Orthorhombic MoAg3 from first principles

MoAg3 was built from MoPt3 (Pmmm) by replacing Pt by Ag.

Method
Our DFT code relaxed the cell in r2SCAN, with our DFT code's soft PAW datasets, plane waves to 500 eV, Gaussian smearing of 0.1 eV. A copy was also relaxed with the hybrid HSE06 (our DFT code).

Computing times, on virtual CPUs of a shared AMD EPYC server
Method | k-points | One run
r2SCAN (our DFT code) | 14×10×7 | 52 s on 1 CPU
r2SCAN (VASP) | 14×10×7 | not given
r2SCAN+rVV10 (our DFT code) | 14×10×7 | 25 s on 1 CPU
HSE06 (our DFT code) | 11×8×6 | 38 s on 4 CPUs
PBEsol+DMFT (w2dynamics) | 16×10×8 | not given
One run is the wall time to compute the 4-atom cell from scratch, at fixed geometry with those k-points, plus any analysis of its bands, orbitals and charges, which differs between methods. DMFT's k-points and times are for primitive cells, which can have fewer atoms, and one run covers its bands and all the iterations of its loop.

A machine-learned potential finds that this structure, once disturbed, distorts and gains at least 76 meV per atom. The plasma energy is the unscreened one, from the bands' slopes on the Fermi surface, which was sampled on a fine grid of its own, and not on the k-mesh. It is not the plasmon's energy, which is shifted by transitions between bands. Among metals that have been measured, Drude fits to optical data mostly come within 10% of such values for simple and noble metals. They are up to about 40% lower for transition metals and their compounds, and lower still for strongly correlated ones. The mean over directions is a root mean square. The product ρλ of resistivity and mean free path follows from the Fermi surface alone, which was sampled on a fine grid of its own, and not on the k-mesh. It assumes one mean free path λ for all electrons, and gives neither ρ nor λ by itself. The smaller it is, the less resistivity a thin film's or wire's surfaces add. As a guide to real films it is rough: among metals that have been measured, fits to resistivity against thickness match it for some, and are larger for most, at times tenfold. The mean over directions is a harmonic one. HSE06 tends to make a metal's bands too wide and its moments too large, so a GGA is often nearer to measurement.

Properties
Property | r2SCAN | HSE06
Formation energy (eV/atom) | 0.498 | 0.574
Volume per atom (Å³) | 16.77 | 16.98
Drude plasma energy (mean over directions), in eV | 4.63 | n/a
Resistivity times mean free path, ρλ (mean over directions), in 10⁻¹⁶ Ω m² | 14.31 | n/a

It has no band gap in r2SCAN, and the states at the Fermi level are mainly Mo d. It has none in HSE06 either. Dynamical mean-field theory (PBEsol+DMFT in w2dynamics; U = 3.2 eV and J = 0.53 eV on Mo d) describes the paramagnet at 600 K. Such results depend on U and J. The paramagnet is a Fermi liquid. It has a mass enhancement of 1.4 and no large unscreened d moment.

Stability
At 0 K, r2SCAN finds no imaginary vibration at the zone centre, though the machine-learned potential PET-OMat-S finds it unstable, with imaginary vibration in a supercell of 64 atoms (down to 174i cm⁻¹). In r2SCAN it is unstable against its elements.

Structure
The crystal is orthorhombic (Pmmm). Its primitive cell in extended XYZ format, in Å:
4
Lattice="2.6905 0 0 0 4.1999 0 0 0 5.9377" pbc="T T T"
Mo 0 0 0
Ag 0 0 2.969
Ag 1.345 2.1 1.436
Ag 1.345 2.1 4.502